Computed properties of Fe4Pt5Ni7 (P-4m2)

The starting structure is that of Ni3Fe (Pm-3m), with 5/12 of the Ni replaced by Pt in one ordered arrangement.

Method
We optimised the atoms and lattice with plane-wave PBEsol, keeping the symmetry. For comparison we relaxed it with the machine-learned potential MACE-MPA-0.

Computing times, on virtual CPUs of a shared Intel Xeon (Granite Rapids) server
Method | k-points | One run
PBEsol | 8×8×2 | 3.1 min on 8 CPUs
MACE-MPA-0 | n/a | under 1 s on 1 CPU
One run is the wall time to compute the 16-atom cell from scratch, at fixed geometry with those k-points, plus any analysis of its bands, orbitals and charges, which differs between methods.

The density of states is a broadened average over interpolated bands, and can be 20% or more from the value at the Fermi level itself. The spins were started parallel, and another order may lie lower. The k-mesh alone can make changes of about 3% in the density of states, so its trend here is hardly resolved.

Structure
data_Fe4Pt5Ni7
_symmetry_space_group_name_H-M 'P-4m2'
_symmetry_Int_Tables_number 115
_cell_length_a 3.654
_cell_length_b 3.654
_cell_length_c 14.701
_cell_angle_alpha 90
_cell_angle_beta 90
_cell_angle_gamma 90
loop_
_atom_site_label
_atom_site_fract_x
_atom_site_fract_y
_atom_site_fract_z
Fe1 0 0 0.2547
Fe2 0 0 0
Fe3 0 0 0.5
Ni1 0.5 0 0.1322
Ni2 0.5 0.5 0.2553
Ni3 0.5 0 0.3777
Ni4 0.5 0.5 0.5
Pt1 0 0.5 0.1335
Pt2 0.5 0.5 0
Pt3 0 0.5 0.3777

Properties
Property | Method and value
Formation energy (eV/atom) | PBEsol gives −0.157, MACE-MPA-0 gives −0.178
Spin moment per atom (μB) | PBEsol gives 1.17
Volume per atom (Å³) | PBEsol gives 12.27, MACE-MPA-0 gives 12.87
Bulk modulus (GPa) | MACE-MPA-0 gives 214
Density of states within 0.4 eV of E_F (states/eV per atom) | PBEsol gives 0.90

It has no band gap in PBEsol, and the states at the Fermi level are mainly Ni d and Fe d.

Stability
At 0 K, MACE-MPA-0 finds no imaginary vibration in a supercell of 64 atoms.